Relaxed structures: Na2O

Shear strain was applied to Na2O between [001] and [110]. The strain is the decrease of the right angle between them, in hundredths of a radian. Only the atoms relaxed in the strained cells.

Na2O (Fm-3m), +1.5% shear strain between [001] and [110], relaxed in PBEsol (VASP):
{"group": "C2/m", "cell": {"a": 6.724, "b": 3.91, "c": 3.91, "beta": 124.69}, "sites": [["Na", "4i", 0.2499, 0.5, 0.2506], ["O", "2a", 0, 0, 0]]}

Na2O (Fm-3m), +3% shear strain between [001] and [110], relaxed in PBEsol (VASP):
{"group": "C2/m", "cell": {"a": 6.676, "b": 3.91, "c": 3.91, "beta": 124.11}, "sites": [["Na", "4i", 0.2498, 0.5, 0.2511], ["O", "2a", 0, 0, 0]]}

Na2O (Fm-3m), +4.5% shear strain between [001] and [110], relaxed in PBEsol (VASP):
{"group": "C2/m", "cell": {"a": 6.628, "b": 3.91, "c": 3.911, "beta": 123.54}, "sites": [["Na", "4i", 0.2495, 0.5, 0.2515], ["O", "2a", 0, 0, 0]]}
